Relaxed structures: Ta4In

Films of Ta4In with (001) faces were cut to different thicknesses. Each has the bulk's composition, and bare surfaces. The in-plane lattice was held at the bulk's, and all atoms relaxed.

Ta4In (I4/m), relaxed in r2SCAN:
{"group": "I4/m", "cell": {"a": 7.332, "c": 3.495}, "sites": [["In", "2a", 0, 0, 0], ["Ta", "8h", 0.0969, 0.6909, 0.5]]}

Ta4In (I4/m), relaxed in PBEsol:
{"group": "I4/m", "cell": {"a": 7.297, "c": 3.461}, "sites": [["In", "2a", 0, 0, 0], ["Ta", "8h", 0.097, 0.6904, 0.5]]}

Ta4In (I4/m), relaxed in r2SCAN+SOC:
{"group": "I4/m", "cell": {"a": 7.324, "c": 3.498}, "sites": [["In", "2a", 0, 0, 0], ["Ta", "8h", 0.0969, 0.6912, 0.5]]}

The (001) surface of Ta4In (I4/m), 3.5 Å film, relaxed in r2SCAN:
10
Lattice="7.3311 0 0 0 7.3311 0 0 0 14.732" pbc="T T F"
Ta 2.621 1.045 6.555
Ta 6.286 2.621 6.555
Ta 1.045 4.71 6.555
Ta 4.71 6.286 6.555
In 0 0 7.365
In 3.666 3.666 7.367
Ta 4.71 1.045 8.177
Ta 1.045 2.621 8.177
Ta 6.286 4.71 8.177
Ta 2.621 6.286 8.177

The (001) surface of Ta4In (I4/m), 3.5 Å film, relaxed in PBEsol:
10
Lattice="7.2971 0 0 0 7.2971 0 0 0 14.732" pbc="T T F"
Ta 2.609 1.04 6.557
Ta 6.257 2.609 6.557
Ta 1.04 4.688 6.557
Ta 4.688 6.257 6.557
In 0 0 7.365
In 3.649 3.649 7.367
Ta 4.688 1.04 8.175
Ta 1.04 2.609 8.175
Ta 6.257 4.688 8.175
Ta 2.609 6.257 8.175

The (001) surface of Ta4In (I4/m), 3.5 Å film, relaxed in r2SCAN+SOC:
10
Lattice="7.3246 0 0 0 7.3246 0 0 0 14.732" pbc="T T F"
Ta 2.617 1.045 6.552
Ta 6.279 2.617 6.552
Ta 1.045 4.707 6.552
Ta 4.707 6.279 6.552
In 0 0 7.366
In 3.662 3.662 7.366
Ta 4.707 1.045 8.18
Ta 1.045 2.617 8.18
Ta 6.28 4.707 8.18
Ta 2.617 6.28 8.18

The (001) surface of Ta4In (I4/m), 5.2 Å film, relaxed in r2SCAN:
15
Lattice="7.3311 0 0 0 7.3311 0 0 0 16.464" pbc="T T F"
In 3.666 3.666 6.199
Ta 2.438 0.793 6.675
Ta 6.538 2.438 6.675
Ta 0.793 4.893 6.675
Ta 4.893 6.538 6.675
In 0 0 8.232
Ta 4.538 1.45 8.232
Ta 1.45 2.793 8.232
Ta 5.881 4.538 8.232
Ta 2.793 5.881 8.232
Ta 2.438 0.793 9.789
Ta 6.538 2.438 9.789
Ta 0.793 4.893 9.789
Ta 4.893 6.538 9.789
In 3.666 3.666 10.265

The (001) surface of Ta4In (I4/m), 5.2 Å film, relaxed in PBEsol:
15
Lattice="7.2971 0 0 0 7.2971 0 0 0 16.464" pbc="T T F"
In 3.649 3.649 6.23
Ta 2.396 0.791 6.702
Ta 6.506 2.396 6.702
Ta 0.791 4.901 6.702
Ta 4.901 6.506 6.702
In 0 0 8.232
Ta 4.501 1.437 8.232
Ta 1.437 2.796 8.232
Ta 5.86 4.501 8.232
Ta 2.796 5.86 8.232
Ta 2.396 0.791 9.762
Ta 6.506 2.396 9.762
Ta 0.791 4.901 9.762
Ta 4.901 6.506 9.762
In 3.649 3.649 10.234

The (001) surface of Ta4In (I4/m), 5.2 Å film, relaxed in r2SCAN+SOC:
15
Lattice="7.3246 0 0 0 7.3246 0 0 0 16.464" pbc="T T F"
In 3.662 3.662 6.22
Ta 2.427 0.792 6.671
Ta 6.532 2.427 6.671
Ta 0.792 4.897 6.671
Ta 4.897 6.532 6.671
In 0 0 8.232
Ta 4.527 1.448 8.232
Ta 1.448 2.798 8.232
Ta 5.877 4.527 8.232
Ta 2.798 5.877 8.232
Ta 2.427 0.792 9.793
Ta 6.532 2.427 9.793
Ta 0.792 4.897 9.793
Ta 4.897 6.532 9.793
In 3.662 3.662 10.244

The (001) surface of Ta4In (I4/m), 6.9 Å film, relaxed in r2SCAN:
20
Lattice="7.3311 0 0 0 7.3311 0 0 0 18.1959" pbc="T T F"
In 3.666 3.666 6.323
Ta 2.502 0.846 6.612
Ta 6.485 2.502 6.612
Ta 0.846 4.829 6.612
Ta 4.829 6.485 6.612
In 0 0 7.994
Ta 4.485 1.437 8.238
Ta 1.437 2.846 8.238
Ta 5.894 4.485 8.238
Ta 2.846 5.894 8.238
Ta 2.228 0.82 9.958
Ta 6.511 2.228 9.958
Ta 0.82 5.103 9.958
Ta 5.103 6.511 9.958
In 3.666 3.666 10.202
Ta 4.512 1.163 11.584
Ta 1.163 2.819 11.584
Ta 6.168 4.512 11.584
Ta 2.819 6.168 11.584
In 0 0 11.873

The (001) surface of Ta4In (I4/m), 6.9 Å film, relaxed in PBEsol:
20
Lattice="7.2971 0 0 0 7.2971 0 0 0 18.1959" pbc="T T F"
In 3.649 3.649 6.358
Ta 2.487 0.84 6.633
Ta 6.457 2.487 6.633
Ta 0.84 4.81 6.633
Ta 4.81 6.457 6.633
In 0 0 8.005
Ta 4.469 1.424 8.249
Ta 1.424 2.828 8.249
Ta 5.873 4.469 8.249
Ta 2.828 5.873 8.249
Ta 2.225 0.82 9.947
Ta 6.477 2.225 9.947
Ta 0.82 5.072 9.947
Ta 5.072 6.477 9.947
In 3.649 3.649 10.191
Ta 4.489 1.161 11.563
Ta 1.161 2.809 11.563
Ta 6.136 4.489 11.563
Ta 2.809 6.136 11.563
In 0 0 11.838

The (001) surface of Ta4In (I4/m), 6.9 Å film, relaxed in r2SCAN+SOC:
20
Lattice="7.3246 0 0 0 7.3246 0 0 0 18.1959" pbc="T T F"
In 3.662 3.662 6.325
Ta 2.492 0.844 6.609
Ta 6.481 2.492 6.609
Ta 0.844 4.832 6.609
Ta 4.832 6.481 6.609
In 0 0 8.002
Ta 4.478 1.437 8.239
Ta 1.437 2.846 8.239
Ta 5.887 4.478 8.239
Ta 2.846 5.887 8.239
Ta 2.225 0.816 9.957
Ta 6.509 2.225 9.957
Ta 0.816 5.1 9.957
Ta 5.1 6.509 9.957
In 3.662 3.662 10.194
Ta 4.506 1.17 11.587
Ta 1.17 2.819 11.587
Ta 6.155 4.506 11.587
Ta 2.819 6.155 11.587
In 0 0 11.871
